Relaxed structures: MgZn2O3

Films of MgZn2O3 with (100) faces were cut to different thicknesses. Each has the bulk's composition, and bare surfaces. Indices refer to the conventional cell of the ordered crystal (Cmc21). On the hexagonal axes of the simpler crystal in which Mg and Zn aren't told apart, (100) is of the type {11-20}. The in-plane lattice was held at the bulk's, and all atoms relaxed.

MgZn2O3 (Cmc21), relaxed in PBEsol (VASP):
{"group": "Cmc2_1", "cell": {"a": 9.739, "b": 5.623, "c": 5.196}, "sites": [["Mg", "4a", 0, 0.3309, 0.9991], ["O", "4a", 0, 0.3365, 0.6187], ["O", "8b", 0.1662, 0.1658, 0.1191], ["Zn", "8b", 0.1668, 0.168, 0.5015]]}

The (100) surface of MgZn2O3 (Cmc21), 4.9 Å film, relaxed in PBEsol (VASP):
12
Lattice="5.1958 0 0 0 5.6234 0 0 0 16.2487" pbc="T T F"
O 0.674 1.807 6.515
O 3.272 3.816 6.515
Zn 2.5 2.121 6.704
Zn 5.098 3.502 6.704
Mg 0.04 0.869 8.124
O 3.271 0.979 8.124
O 0.673 4.644 8.124
Mg 2.638 4.754 8.124
Zn 2.5 2.121 9.545
Zn 5.098 3.502 9.545
O 0.674 1.807 9.733
O 3.272 3.816 9.733

The (100) surface of MgZn2O3 (Cmc21), 9.7 Å film, relaxed in PBEsol (VASP):
24
Lattice="5.1958 0 0 0 5.6234 0 0 0 21.1181" pbc="T T F"
O 0.661 1.838 6.511
O 3.259 3.785 6.511
Zn 2.492 2.093 6.736
Zn 5.09 3.53 6.736
Mg 0.014 0.907 8.085
O 3.243 0.945 8.129
O 0.645 4.679 8.129
Mg 2.612 4.716 8.085
O 0.63 1.853 9.728
O 3.228 3.771 9.728
Zn 2.62 1.889 9.767
Zn 0.022 3.734 9.767
Zn 0.022 0.923 11.351
O 3.228 0.959 11.39
O 0.63 4.664 11.39
Zn 2.62 4.701 11.351
O 0.645 1.867 12.989
Mg 2.612 1.905 13.033
Mg 0.014 3.719 13.033
O 3.243 3.756 12.989
Zn 5.09 0.719 14.382
Zn 2.492 4.905 14.382
O 3.259 0.974 14.607
O 0.661 4.65 14.607

The (100) surface of MgZn2O3 (Cmc21), 14.6 Å film, relaxed in PBEsol (VASP):
36
Lattice="5.1958 0 0 0 5.6234 0 0 0 25.9875" pbc="T T F"
O 0.658 1.839 6.51
O 3.255 3.784 6.51
Zn 2.489 2.092 6.733
Zn 5.087 3.532 6.733
Mg 0.011 0.91 8.086
O 3.24 0.942 8.124
O 0.642 4.681 8.124
Mg 2.609 4.714 8.086
O 0.625 1.858 9.729
O 3.223 3.766 9.729
Zn 2.615 1.885 9.758
Zn 0.017 3.738 9.758
Zn 0.017 0.938 11.363
O 3.224 0.941 11.375
O 0.626 4.683 11.375
Zn 2.615 4.685 11.363
O 0.622 1.885 12.994
Mg 2.599 1.866 12.994
O 3.219 3.738 12.994
Mg 0.001 3.757 12.994
Zn 0.017 0.938 14.624
O 3.224 0.941 14.613
O 0.626 4.683 14.613
Zn 2.615 4.685 14.624
Zn 2.615 1.885 16.229
Zn 0.017 3.738 16.229
O 0.625 1.858 16.259
O 3.223 3.766 16.259
Mg 0.011 0.91 17.902
O 3.24 0.942 17.864
O 0.642 4.681 17.864
Mg 2.609 4.714 17.902
Zn 2.489 2.092 19.255
Zn 5.087 3.532 19.255
O 0.658 1.839 19.477
O 3.255 3.784 19.477
